Hexagonal Pb3Si3N8 from first principles

This crystal was modelled from Ge3Si3N8 (P-6; itself made from Si3N4 by substitution) by replacing Ge by Zr, then replacing Zr by Pb.

PBE: plane-wave DFT (GPAW), gave the structure
PET-OMat-S: machine-learned potential, relaxed for itself

Computing times, on virtual CPUs of a shared server
Method | k-points | One run
PBE (GPAW) | 4×4×8 | 2.6 min on 4 CPUs
PET-OMat-S | n/a | under 1 s on 1 CPU
One run is the wall time to compute the 14-atom cell from scratch, at fixed geometry with those k-points, plus any analysis of its bands, orbitals and charges, which differs between methods.

A machine-learned potential finds that this structure, once disturbed, distorts and gains at least 19 meV per atom. Spin-orbit coupling is left out of the properties listed below, though the crystal holds Pb.

The crystal is hexagonal (P-6). Its primitive cell in fractional coordinates:
a, b, c = 8.436, 8.436, 3.219 Å; α, β, γ = 90°, 90°, 120°
N 0.6667 0.3333 0.5
N 0.3333 0.6667 0
N 0.3434 0.9518 0.5
N 0.243 0.2772 0
N 0.0341 0.757 0
N 0.0482 0.3916 0.5
N 0.7228 0.9659 0
N 0.6084 0.6566 0.5
Si 0.1655 0.4332 0
Si 0.2677 0.8345 0
Si 0.5668 0.7323 0
Pb 0.3794 0.2353 0.5
Pb 0.7647 0.1441 0.5
Pb 0.8559 0.6206 0.5

Si has 4 N at 1.74 to 1.83 Å; Pb has 4 N at 2.11 to 2.26 Å.

Property | Method and value
Band gap (eV) | PBE gives 0.02
Formation energy (eV/atom) | PBE gives 0.203, PET-OMat-S gives 0.094
Volume per atom (Å³) | PBE gives 14.17, PET-OMat-S gives 14.12
Bulk modulus (GPa) | PET-OMat-S gives 98

The PBE gap is so narrow that the bands may be crossed or inverted. mBJ in the program VASP has no result, as it failed a test of convergence.

At 0 K, PET-OMat-S finds it unstable, with imaginary vibration at the zone centre (down to 156i cm⁻¹). In PBE it is unstable against its elements.